Computed properties of WGeSiO6 (P2)

This crystal was built from SnGeSiO6 (P2; itself made from SiO2 by substitution) by replacing Sn by W.

We optimised the atoms and lattice with plane-wave PBE in VASP, keeping the symmetry. We then ran PBEsol (GPAW) on the result. For comparison we relaxed it with the machine-learned potential MACE-MPA-0.

Computing times, on virtual CPUs of a shared server
Method | k-points | One run
PBE (VASP) | 6×5×7 | not given
PBEsol (GPAW) | 6×5×7 | 11 min on 2 CPUs
MACE-MPA-0 | n/a | under 1 s on 1 CPU
One run is the wall time to compute the 9-atom cell from scratch, at fixed geometry with those k-points, plus any analysis of its bands, orbitals and charges, which differs between methods.

The cell's proportions changed by 23% as it relaxed. Spin-orbit coupling is left out of the properties listed below, though the crystal holds W.

The crystal is monoclinic (P2). Its primitive cell in POSCAR format:
WGeSiO6
1.0
5.3167 0 0.4771
0 6.4537 0
-2.2433 0 4.115
O Si Ge W
6 1 1 1
Direct
0.7293 0.5401 0.4405
0.2613 0.1354 0.7082
0.6559 0.8247 0.8098
0.2707 0.5401 0.5595
0.7387 0.1354 0.2918
0.3441 0.8247 0.1902
0.5 0.6812 0.5
0.5 0.9812 0
0 0.337 0.5

At 0 K, MACE-MPA-0 finds a vibration that is very soft or unstable.

Property | Method and value
Band gap (eV) | PBE gives 0.64, PBEsol gives 0.48
Formation energy (eV/atom) | PBE gives −1.885
Volume per atom (Å³) | PBE gives 16.46, MACE-MPA-0 gives 17.48

In PBE the gap is indirect; the valence edge is mainly W d; the conduction edge is mainly W d.